Relaxed structures from a DFT study of Se on O's site in MgO (Fm-3m); neutral

They can include metastable forms, forms that only their symmetry keeps from distorting, and reference structures, such as a clean host or a free molecule. Many lattices were held, and may come from another functional.

A supercell with the defect (32 Mg, 31 O and 1 Se atoms), relaxed in r2SCAN:
64
Lattice="0 8.3859 0 -8.3859 0 0 0 0 8.3859" pbc="T T T"
Mg -4.194 0.001 0
Mg -0.001 0.001 0
Mg -4.194 4.195 0
Mg -0.001 4.195 0
Se -6.291 2.098 2.096
Mg -3.997 2.098 2.096
O -2.098 2.098 2.097
Mg -0.199 2.098 2.096
O -4.148 4.241 2.096
Mg -2.098 4.241 2.096
O -0.048 4.241 2.096
Mg -6.291 4.392 2.096
O -6.291 6.291 2.096
Mg -4.148 6.291 2.096
O -2.098 6.291 2.096
Mg -0.048 6.291 2.096
Mg -6.291 8.19 2.097
O -4.148 8.341 2.097
Mg -2.098 8.341 2.097
O -0.047 8.341 2.097
Mg -4.194 0.001 4.193
Mg -0.001 0.001 4.193
O -4.148 2.098 4.239
Mg -2.098 2.098 4.24
O -0.047 2.098 4.239
O -6.291 4.241 4.239
Mg -4.194 4.194 4.193
O -2.098 4.198 4.197
Mg -0.001 4.194 4.193
Mg -6.291 6.291 4.24
O -4.191 6.291 4.197
Mg -2.098 6.291 4.203
O -0.005 6.291 4.197
O -6.291 8.341 4.239
O -2.098 8.384 4.197
Mg -6.291 2.098 4.39
O -6.291 2.098 6.289
Mg -4.148 2.098 6.289
O -2.098 2.098 6.289
Mg -0.048 2.098 6.289
Mg -6.291 4.241 6.289
O -4.191 4.198 6.289
Mg -2.098 4.205 6.289
O -0.005 4.198 6.289
O -6.291 6.291 6.289
Mg -4.184 6.291 6.289
O -2.098 6.291 6.289
Mg -0.012 6.291 6.289
Mg -6.291 8.341 6.29
O -4.191 8.384 6.289
Mg -2.098 8.377 6.289
O -0.005 8.384 6.289
Mg -6.291 2.098 8.188
O -4.148 2.098 8.34
Mg -2.098 2.098 8.339
O -0.047 2.098 8.339
O -6.291 4.241 8.34
Mg -6.291 6.291 8.339
O -6.291 8.341 8.34
O -2.098 4.198 8.382
O -4.191 6.291 8.382
Mg -2.098 6.291 8.375
O -0.005 6.291 8.382
O -2.098 8.384 8.382

A supercell with the defect (108 Mg, 107 O and 1 Se atoms), relaxed in r2SCAN:
216
Lattice="0 12.5789 0 -12.5789 0 0 0 0 12.5789" pbc="T T T"
Se -10.483 2.097 2.096
Mg -8.163 2.097 2.096
O -6.225 2.097 2.096
Mg -4.193 2.097 2.097
O -2.162 2.097 2.097
Mg -0.224 2.097 2.096
Mg -6.261 4.228 2.097
O -4.193 4.206 2.097
Mg -2.126 4.228 2.097
O -8.329 4.251 2.097
O -0.058 4.251 2.097
Mg -10.483 4.417 2.097
Mg -8.351 6.319 2.097
O -6.27 6.309 2.097
Mg -4.193 6.304 2.097
O -2.116 6.309 2.097
Mg -0.035 6.319 2.097
O -10.483 6.355 2.097
Mg -10.483 8.386 2.096
O -8.373 8.386 2.096
Mg -6.275 8.386 2.096
O -4.193 8.386 2.096
Mg -2.111 8.386 2.096
O -0.014 8.386 2.096
O -10.483 10.418 2.096
Mg -8.352 10.454 2.096
O -6.271 10.464 2.096
Mg -4.193 10.468 2.096
O -2.116 10.464 2.096
Mg -0.035 10.454 2.096
Mg -10.483 12.355 2.096
O -8.329 12.521 2.096
Mg -6.261 12.544 2.096
Mg -2.126 12.544 2.096
O -0.058 12.521 2.096
O -4.193 12.566 2.096
Mg -8.385 -0.001 4.194
Mg -0.002 -0.001 4.194
Mg -6.261 2.097 4.228
O -4.193 2.097 4.206
Mg -2.126 2.097 4.228
Mg -8.385 4.195 4.195
O -6.277 4.2 4.199
Mg -4.193 4.202 4.201
O -2.109 4.199 4.199
Mg -0.002 4.195 4.195
Mg -10.483 6.319 4.228
O -8.38 6.303 4.199
Mg -6.285 6.295 4.2
O -4.193 6.295 4.198
Mg -2.102 6.295 4.201
O -0.006 6.302 4.199
O -10.483 8.386 4.206
Mg -8.378 8.387 4.201
O -6.285 8.387 4.198
Mg -4.193 8.387 4.198
O -2.102 8.386 4.198
Mg -0.009 8.386 4.201
Mg -10.483 10.454 4.228
O -8.381 10.47 4.199
Mg -6.285 10.478 4.2
O -4.193 10.478 4.198
Mg -2.102 10.478 4.2
O -0.006 10.47 4.199
O -6.277 12.574 4.199
Mg -4.193 12.572 4.201
O -2.109 12.574 4.199
O -8.329 2.097 4.251
O -0.058 2.097 4.251
O -10.483 4.251 4.251
O -10.483 12.521 4.251
Mg -10.483 2.097 4.417
Mg -8.351 2.097 6.319
O -6.27 2.097 6.309
Mg -4.193 2.097 6.304
O -2.116 2.097 6.309
Mg -0.035 2.097 6.319
Mg -10.483 4.228 6.319
O -8.38 4.2 6.302
Mg -6.285 4.201 6.295
O -4.193 4.199 6.295
Mg -2.102 4.201 6.295
O -0.006 4.199 6.302
O -10.483 6.309 6.309
Mg -8.379 6.295 6.295
O -6.286 6.294 6.293
Mg -4.193 6.294 6.293
O -2.1 6.293 6.293
Mg -0.008 6.295 6.295
Mg -10.483 8.386 6.304
O -8.381 8.387 6.295
Mg -6.286 8.387 6.293
O -4.193 8.387 6.293
Mg -2.1 8.386 6.293
O -0.006 8.386 6.295
O -10.483 10.463 6.309
Mg -8.379 10.478 6.294
O -6.286 10.48 6.293
Mg -4.193 10.48 6.293
O -2.101 10.479 6.293
Mg -0.008 10.478 6.294
Mg -10.483 12.544 6.318
O -8.38 12.574 6.302
Mg -6.285 12.572 6.294
O -4.193 12.574 6.294
Mg -2.102 12.572 6.294
O -0.006 12.573 6.302
O -10.483 2.097 6.354
Mg -10.483 2.097 8.386
O -8.373 2.097 8.386
Mg -6.275 2.097 8.386
O -4.193 2.097 8.386
Mg -2.111 2.097 8.386
O -0.013 2.097 8.386
O -10.483 4.206 8.386
Mg -8.378 4.202 8.386
O -6.284 4.199 8.386
Mg -4.193 4.199 8.386
O -2.102 4.198 8.386
Mg -0.008 4.201 8.386
Mg -10.483 6.304 8.386
O -8.381 6.295 8.386
Mg -6.286 6.294 8.386
O -4.193 6.293 8.386
Mg -2.1 6.293 8.386
O -0.006 6.295 8.386
O -10.483 8.386 8.386
Mg -8.381 8.386 8.386
O -6.286 8.386 8.386
Mg -4.193 8.386 8.386
O -2.1 8.386 8.386
Mg -0.006 8.386 8.386
Mg -10.483 10.468 8.386
O -8.381 10.478 8.386
Mg -6.286 10.479 8.386
O -4.193 10.479 8.386
Mg -2.101 10.479 8.386
O -0.006 10.478 8.386
O -10.483 12.566 8.386
Mg -8.378 12.571 8.386
O -6.285 12.574 8.386
Mg -4.193 12.574 8.386
O -2.102 12.574 8.386
Mg -0.008 12.571 8.386
O -10.483 2.097 10.417
Mg -8.351 2.097 10.453
O -6.27 2.097 10.463
Mg -4.193 2.097 10.468
O -2.116 2.097 10.463
Mg -0.035 2.097 10.453
Mg -10.483 4.228 10.453
O -8.38 4.199 10.47
Mg -6.285 4.201 10.478
O -4.193 4.198 10.477
Mg -2.102 4.2 10.477
O -0.006 4.199 10.47
O -10.483 6.309 10.463
Mg -8.379 6.295 10.478
O -6.286 6.293 10.479
Mg -4.193 6.293 10.479
O -2.1 6.293 10.479
Mg -0.008 6.295 10.477
Mg -10.483 8.386 10.468
O -8.381 8.386 10.477
Mg -6.286 8.386 10.479
O -4.193 8.386 10.479
Mg -2.101 8.386 10.479
O -0.006 8.386 10.477
O -10.483 10.463 10.463
Mg -8.379 10.478 10.477
O -6.286 10.479 10.479
Mg -4.193 10.479 10.479
O -2.101 10.479 10.479
Mg -0.008 10.477 10.477
Mg -10.483 12.544 10.453
O -8.381 12.573 10.47
Mg -6.285 12.572 10.477
O -4.193 12.574 10.477
Mg -2.102 12.572 10.477
O -0.006 12.573 10.47
Mg -10.483 2.097 12.355
O -8.329 2.097 12.521
Mg -6.261 2.097 12.544
Mg -2.126 2.097 12.544
O -0.058 2.097 12.521
O -10.483 4.251 12.521
Mg -10.483 6.319 12.544
Mg -10.483 10.453 12.544
O -10.483 12.521 12.521
O -4.193 2.097 12.566
Mg -8.385 4.195 12.577
O -6.277 4.199 12.573
Mg -4.193 4.201 12.571
O -2.109 4.199 12.573
Mg -0.002 4.195 12.577
O -8.38 6.302 12.573
Mg -6.285 6.295 12.572
O -4.193 6.295 12.574
Mg -2.102 6.295 12.572
O -0.006 6.302 12.573
O -10.483 8.386 12.566
Mg -8.378 8.386 12.571
O -6.285 8.386 12.574
Mg -4.193 8.386 12.573
O -2.102 8.386 12.574
Mg -0.009 8.386 12.571
O -8.381 10.47 12.573
Mg -6.285 10.478 12.571
O -4.193 10.478 12.574
Mg -2.102 10.477 12.571
O -0.006 10.47 12.573
Mg -8.385 12.578 12.577
O -6.277 12.573 12.573
Mg -4.193 12.571 12.571
O -2.109 12.573 12.573
Mg -0.002 12.577 12.577

A supercell with the defect (32 Mg, 31 O and 1 Se atoms), relaxed in HSE06 with r2SCAN's correction to the forces for the k-mesh:
64
Lattice="0 8.3936 0 -8.3936 0 0 0 0 8.3936" pbc="T T T"
Mg -4.198 0.002 0
Mg -0.001 0.002 0
Mg -4.198 4.198 0
Mg -0.001 4.198 0
Se -6.297 2.1 2.098
Mg -3.999 2.1 2.098
O -2.1 2.1 2.098
Mg -0.201 2.1 2.098
O -4.151 4.245 2.098
Mg -2.1 4.246 2.098
O -0.048 4.245 2.098
Mg -6.296 4.399 2.098
O -6.296 6.297 2.098
Mg -4.15 6.297 2.098
O -2.1 6.297 2.098
Mg -0.05 6.297 2.098
Mg -6.297 8.196 2.098
O -4.151 8.348 2.098
Mg -2.1 8.346 2.098
O -0.048 8.348 2.098
Mg -4.198 0.002 4.197
Mg -0.001 0.002 4.197
O -4.151 2.1 4.244
Mg -2.1 2.1 4.245
O -0.048 2.1 4.244
O -6.297 4.245 4.244
Mg -4.199 4.198 4.196
O -2.1 4.202 4.201
Mg -0.001 4.198 4.196
Mg -6.297 6.297 4.245
O -4.194 6.297 4.201
Mg -2.1 6.297 4.208
O -0.005 6.297 4.201
O -6.297 8.348 4.244
O -2.1 8.391 4.201
Mg -6.297 2.1 4.396
O -6.296 2.1 6.295
Mg -4.15 2.1 6.295
O -2.1 2.1 6.295
Mg -0.05 2.1 6.295
Mg -6.297 4.246 6.295
O -4.194 4.202 6.295
Mg -2.1 4.209 6.295
O -0.005 4.202 6.295
O -6.297 6.297 6.295
Mg -4.187 6.297 6.295
O -2.1 6.297 6.295
Mg -0.013 6.297 6.295
Mg -6.297 8.346 6.295
O -4.194 8.391 6.295
Mg -2.1 8.384 6.295
O -0.005 8.391 6.295
Mg -6.297 2.1 8.194
O -4.151 2.1 8.347
Mg -2.1 2.1 8.345
O -0.048 2.1 8.347
O -6.297 4.245 8.347
Mg -6.297 6.297 8.345
O -6.297 8.348 8.347
O -2.1 4.202 8.39
O -4.194 6.297 8.39
Mg -2.1 6.297 8.382
O -0.005 6.297 8.39
O -2.1 8.391 8.39

A supercell with the defect (32 Mg, 31 O and 1 Se atoms), relaxed in PBEsol with r2SCAN's correction to the forces for the k-mesh:
64
Lattice="0 8.4158 0 -8.4158 0 0 0 0 8.4158" pbc="T T T"
Mg -4.21 0.002 0.001
Mg -0.001 0.002 0.001
Mg -4.21 4.208 0.001
Mg 0 4.208 0.001
Se -6.313 2.106 2.104
Mg -4.01 2.105 2.104
O -2.105 2.105 2.104
Mg -0.201 2.105 2.104
O -4.164 4.255 2.104
Mg -2.105 4.257 2.104
O -0.047 4.255 2.104
Mg -6.313 4.409 2.104
O -6.313 6.314 2.104
Mg -4.162 6.313 2.104
O -2.105 6.313 2.104
Mg -0.049 6.313 2.104
Mg -6.313 8.218 2.104
O -4.164 8.372 2.104
Mg -2.105 8.369 2.104
O -0.047 8.372 2.104
Mg -4.21 0.002 4.207
Mg 0 0.002 4.207
Mg -4.21 4.208 4.207
O -2.105 4.213 4.211
Mg 0 4.208 4.207
O -4.206 6.313 4.211
Mg -2.105 6.313 4.218
O -0.005 6.313 4.211
O -2.105 8.414 4.211
O -4.164 2.105 4.253
Mg -2.105 2.105 4.256
O -0.047 2.105 4.253
O -6.313 4.255 4.253
Mg -6.313 6.313 4.256
O -6.313 8.372 4.253
Mg -6.313 2.105 4.407
O -6.313 2.105 6.312
Mg -4.162 2.105 6.312
O -2.105 2.105 6.312
Mg -0.049 2.105 6.312
O -4.206 4.213 6.312
Mg -2.105 4.22 6.312
O -0.005 4.213 6.312
Mg -6.313 4.257 6.312
O -6.313 6.313 6.312
Mg -4.199 6.313 6.312
O -2.105 6.313 6.312
Mg -0.012 6.313 6.312
Mg -6.313 8.369 6.312
O -4.206 8.414 6.312
Mg -2.105 8.407 6.312
O -0.005 8.414 6.312
Mg -6.313 2.105 8.216
O -4.164 2.105 8.37
Mg -2.105 2.105 8.368
O -0.047 2.105 8.37
O -2.105 4.213 8.412
O -6.313 4.255 8.37
Mg -6.313 6.313 8.368
O -4.206 6.313 8.412
Mg -2.105 6.313 8.405
O -0.005 6.313 8.412
O -6.313 8.372 8.37
O -2.105 8.414 8.412
